Relaxed structures: Ag2InGaTe4

In Ag2InGaTe4, one In atom in 4 was replaced by Al or Pb. All runs used one cell of 32 atoms, in which the atoms and the lattice relaxed.

Ag2InGaTe4 (I-42m), relaxed in BEEF-vdW (VASP):
{"group": "I-42m", "cell": {"a": 6.426, "c": 13.299}, "sites": [["Ag", "4d", 0, 0.5, 0.25], ["Ga", "2b", 0, 0, 0.5], ["In", "2a", 0, 0, 0], ["Te", "8i", 0.2373, 0.2373, 0.6234]]}

Ag2InGaTe4 (I-42m), relaxed in r2SCAN+rVV10 (our DFT code):
{"group": "I-42m", "cell": {"a": 6.257, "c": 12.969}, "sites": [["Ag", "4d", 0, 0.5, 0.25], ["Ga", "2b", 0, 0, 0.5], ["In", "2a", 0, 0, 0], ["Te", "8i", 0.2372, 0.2372, 0.6238]]}

Ag2InGaTe4 (I-42m), relaxed in HISS (our DFT code):
{"group": "I-42m", "cell": {"a": 6.241, "c": 13.142}, "sites": [["Ag", "4d", 0, 0.5, 0.25], ["Ga", "2b", 0, 0, 0.5], ["In", "2a", 0, 0, 0], ["Te", "8i", 0.2377, 0.2377, 0.6211]]}

Al substituting for In in Ag2InGaTe4 (I-42m), 1 in 4, relaxed in r2SCAN (our DFT code):
{"group": "I-4m2", "cell": {"a": 8.838, "c": 26.162}, "sites": [["Ag", "16j", 0.2445, 0.2476, 0.124], ["Al", "2a", 0, 0, 0], ["Ga", "4e", 0, 0, 0.2518], ["Ga", "4f", 0, 0.5, 0.5014], ["In", "2b", 0, 0, 0.5], ["In", "2c", 0, 0.5, 0.25], ["In", "2d", 0, 0.5, 0.75], ["Te", "8i", 0, 0.2354, 0.8109], ["Te", "8i", 0, 0.2396, 0.3131], ["Te", "8i", 0, 0.251, 0.0575], ["Te", "8i", 0, 0.2616, 0.5626]]}

Al substituting for In in Ag2InGaTe4 (I-42m), 1 in 4, relaxed in PBEsol (our DFT code):
{"group": "I-4m2", "cell": {"a": 8.82, "c": 25.531}, "sites": [["Ag", "16j", 0.2452, 0.2477, 0.124], ["Al", "2a", 0, 0, 0], ["Ga", "4e", 0, 0, 0.2519], ["Ga", "4f", 0, 0.5, 0.5012], ["In", "2b", 0, 0, 0.5], ["In", "2c", 0, 0.5, 0.25], ["In", "2d", 0, 0.5, 0.75], ["Te", "8i", 0, 0.2357, 0.8122], ["Te", "8i", 0, 0.24, 0.3145], ["Te", "8i", 0, 0.251, 0.0589], ["Te", "8i", 0, 0.2616, 0.5638]]}

Al substituting for In in Ag2InGaTe4 (I-42m), 1 in 4, relaxed in BEEF-vdW (VASP):
{"group": "I-4m2", "cell": {"a": 9.013, "c": 26.658}, "sites": [["Ag", "16j", 0.2442, 0.2475, 0.124], ["Al", "2a", 0, 0, 0], ["Ga", "4e", 0, 0, 0.2519], ["Ga", "4f", 0, 0.5, 0.5015], ["In", "2b", 0, 0, 0.5], ["In", "2c", 0, 0.5, 0.25], ["In", "2d", 0, 0.5, 0.75], ["Te", "8i", 0, 0.2355, 0.8109], ["Te", "8i", 0, 0.2399, 0.3131], ["Te", "8i", 0, 0.2494, 0.0572], ["Te", "8i", 0, 0.2614, 0.5626]]}

Al substituting for In in Ag2InGaTe4 (I-42m), 1 in 4, relaxed in HISS (our DFT code):
{"group": "I-4m2", "cell": {"a": 8.767, "c": 26.317}, "sites": [["Ag", "16j", 0.2448, 0.2478, 0.1241], ["Al", "2a", 0, 0, 0], ["Ga", "4e", 0, 0, 0.2516], ["Ga", "4f", 0, 0.5, 0.5013], ["In", "2b", 0, 0, 0.5], ["In", "2c", 0, 0.5, 0.25], ["In", "2d", 0, 0.5, 0.75], ["Te", "8i", 0, 0.2361, 0.8099], ["Te", "8i", 0, 0.2399, 0.3118], ["Te", "8i", 0, 0.2513, 0.0568], ["Te", "8i", 0, 0.2612, 0.5614]]}

Al substituting for In in Ag2InGaTe4 (I-42m), 1 in 4, relaxed in HSE06 (our DFT code):
{"group": "I-4m2", "cell": {"a": 8.826, "c": 26.335}, "sites": [["Ag", "16j", 0.2448, 0.2477, 0.1241], ["Al", "2a", 0, 0, 0], ["Ga", "4e", 0, 0, 0.2517], ["Ga", "4f", 0, 0.5, 0.5013], ["In", "2b", 0, 0, 0.5], ["In", "2c", 0, 0.5, 0.25], ["In", "2d", 0, 0.5, 0.75], ["Te", "8i", 0, 0.236, 0.8104], ["Te", "8i", 0, 0.24, 0.3124], ["Te", "8i", 0, 0.2506, 0.0571], ["Te", "8i", 0, 0.2612, 0.5619]]}

Pb substituting for In in Ag2InGaTe4 (I-42m), 1 in 4, relaxed in r2SCAN (our DFT code):
{"group": "I-4m2", "cell": {"a": 8.974, "c": 26.017}, "sites": [["Ag", "16j", 0.2459, 0.248, 0.6257], ["Ga", "4e", 0, 0, 0.2481], ["Ga", "4f", 0, 0.5, 0.0012], ["In", "2b", 0, 0, 0.5], ["In", "2c", 0, 0.5, 0.25], ["In", "2d", 0, 0.5, 0.75], ["Pb", "2a", 0, 0, 0], ["Te", "8i", 0, 0.2346, 0.3103], ["Te", "8i", 0, 0.2392, 0.8126], ["Te", "8i", 0, 0.2636, 0.561], ["Te", "8i", 0, 0.2769, 0.0661]]}

Pb substituting for In in Ag2InGaTe4 (I-42m), 1 in 4, relaxed in PBEsol (our DFT code):
{"group": "I-4m2", "cell": {"a": 8.937, "c": 25.447}, "sites": [["Ag", "16j", 0.2465, 0.2484, 0.6257], ["Ga", "4e", 0, 0, 0.2483], ["Ga", "4f", 0, 0.5, 0.0007], ["In", "2b", 0, 0, 0.5], ["In", "2c", 0, 0.5, 0.25], ["In", "2d", 0, 0.5, 0.75], ["Pb", "2a", 0, 0, 0], ["Te", "8i", 0, 0.2351, 0.3118], ["Te", "8i", 0, 0.2393, 0.8138], ["Te", "8i", 0, 0.2629, 0.5625], ["Te", "8i", 0, 0.2764, 0.067]]}

Pb substituting for In in Ag2InGaTe4 (I-42m), 1 in 4, relaxed in BEEF-vdW (VASP):
{"group": "I-4m2", "cell": {"a": 9.157, "c": 26.507}, "sites": [["Ag", "16j", 0.2466, 0.2485, 0.6257], ["Ga", "4e", 0, 0, 0.2486], ["Ga", "4f", 0, 0.5, 0.0008], ["In", "2b", 0, 0, 0.5], ["In", "2c", 0, 0.5, 0.25], ["In", "2d", 0, 0.5, 0.75], ["Pb", "2a", 0, 0, 0], ["Te", "8i", 0, 0.2351, 0.3106], ["Te", "8i", 0, 0.2389, 0.8125], ["Te", "8i", 0, 0.2632, 0.5612], ["Te", "8i", 0, 0.2767, 0.0656]]}

Pb substituting for In in Ag2InGaTe4 (I-42m), 1 in 4, relaxed in r2SCAN+rVV10 (our DFT code):
{"group": "I-4m2", "cell": {"a": 8.922, "c": 25.83}, "sites": [["Ag", "16j", 0.2457, 0.2479, 0.6257], ["Ga", "4e", 0, 0, 0.248], ["Ga", "4f", 0, 0.5, 0.0012], ["In", "2b", 0, 0, 0.5], ["In", "2c", 0, 0.5, 0.25], ["In", "2d", 0, 0.5, 0.75], ["Pb", "2a", 0, 0, 0], ["Te", "8i", 0, 0.2344, 0.3105], ["Te", "8i", 0, 0.2392, 0.8129], ["Te", "8i", 0, 0.2636, 0.5612], ["Te", "8i", 0, 0.2768, 0.0663]]}

Pb substituting for In in Ag2InGaTe4 (I-42m), 1 in 4, relaxed in HSE06 (our DFT code):
{"group": "I-4m2", "cell": {"a": 8.955, "c": 26.226}, "sites": [["Ag", "16j", 0.2465, 0.2483, 0.6258], ["Ga", "4e", 0, 0, 0.2485], ["Ga", "4f", 0, 0.5, 0.0004], ["In", "2b", 0, 0, 0.5], ["In", "2c", 0, 0.5, 0.25], ["In", "2d", 0, 0.5, 0.75], ["Pb", "2a", 0, 0, 0], ["Te", "8i", 0, 0.2357, 0.31], ["Te", "8i", 0, 0.2393, 0.8118], ["Te", "8i", 0, 0.2626, 0.5607], ["Te", "8i", 0, 0.276, 0.0649]]}
